Relaxed structures: PtPd3Ni2Si3

Films of PtPd3Ni2Si3 with (010) faces were cut to different thicknesses. Each has the bulk's composition, and bare surfaces. Indices refer to the conventional cell of the ordered crystal (Amm2). On the hexagonal axes of the simpler crystal in which Ni and Pt aren't told apart, (010) is of the type {10-10}. The in-plane lattice was held at the bulk's, and all atoms relaxed.

The (010) surface of PtPd3Ni2Si3 (Amm2), 21.2 Å film, relaxed in PBEsol (VASP):
36
Lattice="6.2728 0 0 0 3.5211 0 0 0 33.2667" pbc="T T F"
Pd 1.511 1.761 6.661
Si 6.16 0 6.926
Ni 3.936 0 7.387
Si 3.174 1.761 8.628
Pd 5.563 1.761 8.664
Pt 1.539 0 8.762
Ni 3.977 0 10.046
Si 6.244 0 10.512
Pd 2.022 1.761 10.911
Pd 5.139 1.761 11.784
Si 3.127 0 12.192
Ni 0.842 0 12.638
Pt 4.684 0 13.987
Si 0.086 1.761 13.992
Pd 2.466 1.761 13.99
Ni 0.846 0 15.343
Si 3.13 0 15.785
Pd 5.146 1.761 16.192
Pd 2.01 1.761 17.075
Si 6.266 0 17.482
Ni 3.982 0 17.924
Pt 1.548 0 19.28
Si 3.222 1.761 19.274
Pd 5.602 1.761 19.276
Ni 3.978 0 20.629
Si 6.263 0 21.075
Pd 2.003 1.761 21.482
Pd 5.159 1.761 22.356
Si 3.107 0 22.755
Ni 0.841 0 23.221
Pt 4.675 0 24.505
Si 0.037 1.761 24.638
Pd 2.427 1.761 24.603
Ni 0.8 0 25.88
Si 3.024 0 26.341
Pd 4.648 1.761 26.605
